Relaxed structures: In2Ga2N3As

Films of In2Ga2N3As with (11-20) faces were cut to different thicknesses. Each has the bulk's composition, and bare surfaces. Indices refer to the conventional cell of the ordered crystal (P3m1). The in-plane lattice was held at the bulk's, and all atoms relaxed.

In2Ga2N3As (P3m1), relaxed in r2SCAN:
{"group": "P3m1", "cell": {"a": 3.561, "c": 11.708}, "sites": [["As", "1a", 0, 0, 0.4408], ["Ga", "1c", "2/3", "1/3", 0.536], ["Ga", "1c", "2/3", "1/3", 0.9918], ["In", "1a", 0, 0, 0.2145], ["In", "1a", 0, 0, 0.7614], ["N", "1a", 0, 0, 0.9476], ["N", "1c", "2/3", "1/3", 0.157], ["N", "1c", "2/3", "1/3", 0.7007]]}

In2Ga2N3As (P3m1), relaxed in PBEsol:
{"group": "P3m1", "cell": {"a": 3.548, "c": 11.717}, "sites": [["As", "1a", 0, 0, 0.4399], ["Ga", "1c", "2/3", "1/3", 0.5367], ["Ga", "1c", "2/3", "1/3", 0.9915], ["In", "1a", 0, 0, 0.2146], ["In", "1a", 0, 0, 0.7619], ["N", "1a", 0, 0, 0.9475], ["N", "1c", "2/3", "1/3", 0.1569], ["N", "1c", "2/3", "1/3", 0.7011]]}

The (11-20) surface of In2Ga2N3As (P3m1), 3.5 Å film, relaxed in r2SCAN:
16
Lattice="11.707 0 0 0 6.1684 0 0 0 14.774" pbc="T T F"
As 6.496 2.949 5.813
N 3.863 5.092 6.658
N 9.81 5.077 6.729
In 8.811 3.291 6.801
N 0.764 3.349 6.993
In 2.794 3.384 7.021
Ga 5.631 4.804 7.068
Ga 11.586 4.952 7.153
Ga 11.586 1.868 7.621
Ga 5.631 1.72 7.706
N 0.764 0.265 7.781
In 2.794 0.3 7.753
In 8.811 0.207 7.973
N 9.81 1.993 8.045
N 3.863 2.007 8.116
As 6.496 6.033 8.961

The (11-20) surface of In2Ga2N3As (P3m1), 3.5 Å film, relaxed in PBEsol:
16
Lattice="11.7167 0 0 0 6.1452 0 0 0 14.774" pbc="T T F"
As 6.506 2.945 5.803
N 3.867 5.068 6.642
N 9.817 5.058 6.714
In 8.81 3.277 6.818
N 0.768 3.333 6.976
In 2.795 3.371 7.041
Ga 5.638 4.789 7.078
Ga 11.595 4.934 7.152
Ga 11.595 1.861 7.622
In 2.795 0.298 7.733
Ga 5.638 1.716 7.696
N 0.768 0.261 7.798
In 8.81 0.205 7.956
N 3.867 1.995 8.132
N 9.817 1.985 8.06
As 6.506 6.018 8.971

The (11-20) surface of In2Ga2N3As (P3m1), 5.3 Å film, relaxed in r2SCAN:
24
Lattice="11.707 0 0 0 6.1684 0 0 0 16.548" pbc="T T F"
As 6.451 2.793 5.951
N 3.651 5.126 6.526
In 8.912 3.354 6.637
Ga 5.478 4.883 6.55
N 9.906 5.18 6.558
N 0.676 3.154 6.727
In 2.732 3.276 6.689
Ga 11.685 4.899 6.911
In 2.933 0.041 8.274
N 0.696 0.06 8.274
In 9.195 0.119 8.274
Ga 0.067 2.081 8.274
N 3.665 2.074 8.274
Ga 5.628 2.178 8.274
N 9.803 2.164 8.274
As 6.589 6.142 8.274
Ga 11.685 4.899 9.637
N 0.676 3.154 9.821
In 2.732 3.276 9.858
In 8.912 3.354 9.911
Ga 5.478 4.883 9.998
N 3.651 5.126 10.022
N 9.906 5.18 9.99
As 6.451 2.793 10.597

The (11-20) surface of In2Ga2N3As (P3m1), 5.3 Å film, relaxed in PBEsol:
24
Lattice="11.7167 0 0 0 6.1452 0 0 0 16.548" pbc="T T F"
As 6.462 2.762 5.954
N 3.656 5.114 6.515
N 9.911 5.169 6.547
Ga 5.486 4.856 6.559
N 0.675 3.133 6.716
In 2.728 3.274 6.705
In 8.909 3.349 6.653
Ga 11.69 4.876 6.918
In 2.941 0.035 8.274
N 0.704 0.063 8.274
In 9.202 0.115 8.274
Ga 0.073 2.07 8.274
N 3.67 2.065 8.274
Ga 5.634 2.193 8.274
N 9.813 2.155 8.274
As 6.6 6.127 8.274
Ga 11.69 4.876 9.63
N 0.675 3.133 9.832
In 2.728 3.274 9.843
In 8.909 3.349 9.895
Ga 5.486 4.856 9.989
N 3.656 5.114 10.033
N 9.911 5.169 10.001
As 6.462 2.762 10.594

The (11-20) surface of In2Ga2N3As (P3m1), 7.1 Å film, relaxed in r2SCAN:
32
Lattice="11.707 0 0 0 6.1684 0 0 0 18.3219" pbc="T T F"
As 6.462 2.832 5.763
Ga 5.505 4.849 6.57
N 3.678 5.109 6.557
In 2.714 3.294 6.75
In 8.868 3.302 6.706
N 9.881 5.114 6.652
N 0.679 3.193 6.851
Ga 11.648 4.899 7.099
Ga 5.562 2.13 7.997
In 2.911 0.032 8.222
In 9.134 0.101 8.245
N 3.629 2.066 8.236
N 9.83 2.12 8.25
N 0.691 0.054 8.324
Ga 0.075 2.049 8.252
As 6.537 6.146 8.278
N 0.691 3.138 9.998
As 6.537 3.062 10.044
In 2.911 3.116 10.1
In 9.134 3.185 10.077
Ga 0.075 5.134 10.069
N 3.629 5.15 10.086
N 9.83 5.205 10.072
Ga 5.562 5.214 10.325
Ga 11.648 1.815 11.223
N 0.679 0.109 11.471
In 2.714 0.209 11.572
In 8.868 0.218 11.616
N 9.881 2.03 11.669
Ga 5.505 1.765 11.752
N 3.678 2.025 11.765
As 6.462 5.916 12.559

The (11-20) surface of In2Ga2N3As (P3m1), 7.1 Å film, relaxed in PBEsol:
32
Lattice="11.7167 0 0 0 6.1452 0 0 0 18.3219" pbc="T T F"
As 6.478 2.807 5.755
Ga 5.517 4.818 6.589
N 3.687 5.096 6.555
N 9.882 5.104 6.649
In 8.86 3.297 6.729
N 0.674 3.173 6.839
In 2.707 3.295 6.771
Ga 11.649 4.877 7.11
Ga 5.565 2.13 7.984
In 2.918 0.029 8.226
N 3.632 2.057 8.236
N 0.699 0.053 8.328
In 9.139 0.101 8.253
Ga 0.081 2.04 8.259
N 9.842 2.113 8.251
As 6.547 6.124 8.296
N 0.699 3.126 9.994
As 6.547 3.052 10.026
In 2.918 3.101 10.096
In 9.139 3.173 10.069
Ga 0.081 5.113 10.063
N 3.632 5.13 10.086
N 9.842 5.185 10.071
Ga 5.565 5.202 10.338
Ga 11.649 1.804 11.212
N 0.674 0.1 11.483
In 2.707 0.222 11.551
In 8.86 0.225 11.593
Ga 5.517 1.745 11.733
N 9.882 2.031 11.673
N 3.687 2.024 11.767
As 6.478 5.88 12.567

The (11-20) surface of In2Ga2N3As (P3m1), 8.9 Å film, relaxed in r2SCAN:
40
Lattice="11.707 0 0 0 6.1684 0 0 0 20.0959" pbc="T T F"
As 6.464 2.805 5.747
Ga 5.462 4.848 6.423
N 3.634 5.106 6.508
In 2.694 3.285 6.746
In 8.869 3.307 6.71
N 9.888 5.117 6.662
N 0.667 3.174 6.927
Ga 11.638 4.881 7.146
Ga 5.57 2.133 7.999
As 6.534 6.138 8.093
In 2.906 0.022 8.217
N 3.633 2.057 8.238
In 9.128 0.089 8.275
N 9.822 2.109 8.281
N 0.695 0.051 8.393
Ga 0.074 2.06 8.378
As 6.525 3.038 10.048
N 0.658 3.072 10.048
In 2.876 3.076 10.048
In 9.168 3.184 10.048
Ga 0.133 5.194 10.048
N 3.554 5.155 10.048
Ga 5.491 5.181 10.048
N 9.891 5.218 10.048
N 0.695 0.051 11.703
Ga 0.074 2.06 11.718
In 9.128 0.089 11.821
N 9.822 2.109 11.815
In 2.906 0.022 11.879
N 3.633 2.057 11.858
As 6.534 6.138 12.003
Ga 5.57 2.133 12.097
Ga 11.638 4.881 12.95
N 0.667 3.174 13.169
In 2.694 3.285 13.35
In 8.869 3.307 13.386
N 9.888 5.117 13.434
N 3.634 5.106 13.588
Ga 5.462 4.848 13.673
As 6.464 2.805 14.349

The (11-20) surface of In2Ga2N3As (P3m1), 8.9 Å film, relaxed in PBEsol:
40
Lattice="11.7167 0 0 0 6.1452 0 0 0 20.0959" pbc="T T F"
As 6.476 2.773 5.758
Ga 5.469 4.823 6.434
N 3.639 5.096 6.505
In 8.863 3.3 6.735
N 9.888 5.105 6.658
In 2.688 3.285 6.767
N 0.662 3.154 6.915
Ga 11.638 4.859 7.156
Ga 5.57 2.14 8.001
As 6.547 6.118 8.104
In 2.907 0.021 8.219
N 3.636 2.05 8.243
In 9.136 0.085 8.285
N 9.834 2.099 8.284
N 0.702 0.053 8.393
Ga 0.08 2.047 8.38
As 6.543 3.024 10.048
N 0.664 3.063 10.048
In 2.876 3.063 10.048
In 9.183 3.169 10.048
N 3.552 5.137 10.048
Ga 0.145 5.164 10.048
Ga 5.486 5.168 10.048
N 9.907 5.196 10.048
N 0.702 0.053 11.702
Ga 0.08 2.047 11.716
In 9.136 0.085 11.811
N 9.834 2.099 11.812
In 2.907 0.021 11.877
N 3.636 2.05 11.853
As 6.547 6.118 11.992
Ga 5.57 2.14 12.094
Ga 11.638 4.859 12.94
N 0.662 3.154 13.181
In 2.688 3.285 13.329
In 8.863 3.3 13.36
N 9.888 5.105 13.437
N 3.639 5.096 13.591
Ga 5.469 4.823 13.662
As 6.476 2.773 14.338
